Relaxed structures: W2MoO9

Biaxial strain was applied to W2MoO9 in the (001) plane. Positive strain is tensile. Indices refer to the conventional cell of the ordered crystal (Cmmm). On the hexagonal axes of the simpler crystal in which Mo and W aren't told apart, (001) is of the type {0001}. The atoms and the rest of the lattice relaxed, so that the only stress is the imposed one.

W2MoO9 (Cmmm), -1% biaxial strain in the (001) plane, relaxed in PBE (VASP):
{"group": "Cmmm", "cell": {"a": 7.385, "b": 12.762, "c": 3.834}, "sites": [["Mo", "2b", 0, 0.5, 0], ["O", "2c", 0, 0.5, 0.5], ["O", "4f", 0.25, 0.25, 0.5], ["O", "4i", 0, 0.2125, 0], ["O", "8p", 0.1793, 0.3936, 0], ["W", "4e", 0.25, 0.25, 0]]}

W2MoO9 (Cmmm), -0.5% biaxial strain in the (001) plane, relaxed in PBE (VASP):
{"group": "Cmmm", "cell": {"a": 7.422, "b": 12.827, "c": 3.832}, "sites": [["Mo", "2b", 0, 0.5, 0], ["O", "2c", 0, 0.5, 0.5], ["O", "4f", 0.25, 0.25, 0.5], ["O", "4i", 0, 0.2134, 0], ["O", "8p", 0.1782, 0.3932, 0], ["W", "4e", 0.25, 0.25, 0]]}

W2MoO9 (Cmmm), +0.5% biaxial strain in the (001) plane, relaxed in PBE (VASP):
{"group": "Cmmm", "cell": {"a": 7.497, "b": 12.956, "c": 3.827}, "sites": [["Mo", "2b", 0, 0.5, 0], ["O", "2c", 0, 0.5, 0.5], ["O", "4f", 0.25, 0.25, 0.5], ["O", "4i", 0, 0.215, 0], ["O", "8p", 0.1761, 0.3924, 0], ["W", "4e", 0.25, 0.25, 0]]}

W2MoO9 (Cmmm), +1% biaxial strain in the (001) plane, relaxed in PBE (VASP):
{"group": "Cmmm", "cell": {"a": 7.534, "b": 13.02, "c": 3.825}, "sites": [["Mo", "2b", 0, 0.5, 0], ["O", "2c", 0, 0.5, 0.5], ["O", "4f", 0.25, 0.25, 0.5], ["O", "4i", 0, 0.2157, 0], ["O", "8p", 0.1752, 0.3921, 0], ["W", "4e", 0.25, 0.25, 0]]}

W2MoO9 (Cmmm), +1% biaxial strain in the (001) plane, other dimensions held, relaxed in PBE (VASP):
{"group": "Cmmm", "cell": {"a": 7.534, "b": 13.02, "c": 3.829}, "sites": [["Mo", "2b", 0, 0.5, 0], ["O", "2c", 0, 0.5, 0.5], ["O", "4f", 0.25, 0.25, 0.5], ["O", "4i", 0, 0.2157, 0], ["O", "8p", 0.1752, 0.3921, 0], ["W", "4e", 0.25, 0.25, 0]]}
